Computed properties of ZrCdCu (P-6m2)

This crystal was derived from ZrAuCu (P-6m2) by replacing Au by Cd.

The geometry is from r2SCAN (our DFT code, 500 eV cutoff) under symmetry constraints. Values from PBEsol (our DFT code) follow a separate relaxation.

Computing times, on virtual CPUs of a shared AMD EPYC server
Method | k-points | One run
r2SCAN (our DFT code) | 10×10×14 | 46 s on 1 CPU
PBEsol (our DFT code) | 10×10×14 | 27 s on 1 CPU
MS-PBEl (VASP) | 10×10×14 | not given
r2SCAN+rVV10 (our DFT code) | 10×10×14 | 32 s on 1 CPU
HSE06 (our DFT code) | 8×8×11 | 39 s on 4 CPUs
One run is the wall time to compute the 3-atom cell from scratch, at fixed geometry with those k-points, plus any analysis of its bands, orbitals and charges, which differs between methods.

The plasma energy is the unscreened one, from the bands' slopes on the Fermi surface, which was sampled on a fine grid of its own, and not on the k-mesh. It is not the plasmon's energy, which is shifted by transitions between bands. Among metals that have been measured, Drude fits to optical data mostly come within 10% of such values for simple and noble metals. They are up to about 40% lower for transition metals and their compounds, and lower still for strongly correlated ones. The mean over directions is a root mean square, and can be far from the value in any one direction: here the values in the basal plane and along c differ by a factor of up to 2.5. The resistivity is only the part that phonons cause in a perfect, ordered crystal, by the Boltzmann equation with harmonic phonons and no thermal expansion. In tests, half of 74 compounds measured 1.1 to 2 times r2SCAN's value, or 1.2 to 2.1 times PBEsol's, in part from their defects. A quarter measured more, carbides often several times as much, and a few about a third less than was computed. With a mean free path under about 3 nm a real metal's resistivity begins to saturate. That is left out, and may be why PBEsol puts titanium's and vanadium's about 25% high. Vanadium's is 60% high in r2SCAN, which makes its coupling too strong. The mean over directions is the inverse of the mean conductivity, and is near a polycrystal's value.

The crystal is hexagonal (P-6m2). Its primitive cell in fractional coordinates:
a, b, c = 4.615, 4.615, 2.909 Å; α, β, γ = 90°, 90°, 120°
Cu 0.3333 0.6667 0.5
Zr 0 0 0
Cd 0.6667 0.3333 0.5

At 0 K, r2SCAN finds no imaginary vibration in a supercell of 192 atoms.

Property | r2SCAN | PBEsol
Formation energy (eV/atom) | −0.074 | −0.098
Volume per atom (Å³) | 17.88 | 17.35
Resistivity from phonons at 300 K (mean over directions), in μΩ cm | 50.0 | 41.0
Drude plasma energy (mean over directions), in eV | 4.53 | 4.47

It has no band gap in r2SCAN. It has none in HSE06 either.